Trigonal Sc2BiAlO6 from first principles

This crystal was derived from La2BiAlO6 (R3; itself made from BiFeO3 by substitution) by replacing La by Sc.

How was it computed?
The geometry is from PBE (VASP, 520 eV cutoff) under symmetry constraints. Single-point runs followed with G0W0@PBE (VASP). Values from the machine-learned potential MACE-MPA-0 follow a separate relaxation.

Computing times, on virtual CPUs of a shared server
Method | k-points | One run
PBE (VASP) | 5×5×5 | 1.7 min on 1 CPU
B3LYP (VASP) | 3×3×3 | 4.5 min on 4 CPUs
G0W0@PBE (VASP) | 2×2×2 | 6.3 min on 6 CPUs
MACE-MPA-0 | n/a | under 1 s on 1 CPU
One run is the wall time to compute the 10-atom cell from scratch, at fixed geometry with those k-points, plus any analysis of its bands, orbitals and charges, which differs between methods.

The G0W0@PBE k-mesh misses a band edge, which was reached by a step of 0.29 eV along the PBE bands. Spin-orbit coupling is left out of the properties listed below, though the crystal holds Bi.

Where are the atoms?
The crystal is trigonal (R-3). Its primitive cell in extended XYZ format, in Å:
10
Lattice="2.7943 1.6133 4.6825 -2.7943 1.6133 4.6825 0 -3.2266 4.6825" pbc="T T T"
O -2.104 0.234 6.102
O 1.255 1.706 6.102
O 0.85 -1.939 6.102
O -0.85 1.939 8.378
O 2.104 -0.234 8.378
O -1.255 -1.706 8.378
Al 0 0 0.216
Sc 0 0 3.059
Sc 0 0 11.421
Bi 0 0 7.24

Sc has 6 O at 2.07 to 2.25 Å; Al has 6 O at 1.96 Å; Bi has 6 O at 2.40 Å.

What does the calculation predict?
Property | Method and value
Band gap (eV) | PBE gives 2.86, G0W0@PBE gives 4.14
Formation energy (eV/atom) | PBE gives −2.676, MACE-MPA-0 gives −2.816
Volume per atom (Å³) | PBE gives 12.67, MACE-MPA-0 gives 12.64
Mean static permittivity | PBE gives 25.7
Bulk modulus (GPa) | PBE gives 140, MACE-MPA-0 gives 143
Harmonic-mean electron mass (m_e) | PBE gives 1.669

In PBE the gap is nearly direct; the valence edge is mainly O p; the conduction edge is mainly Bi p and Sc d.

What is known of its stability?
At 0 K, PBE finds no imaginary vibration at the zone centre.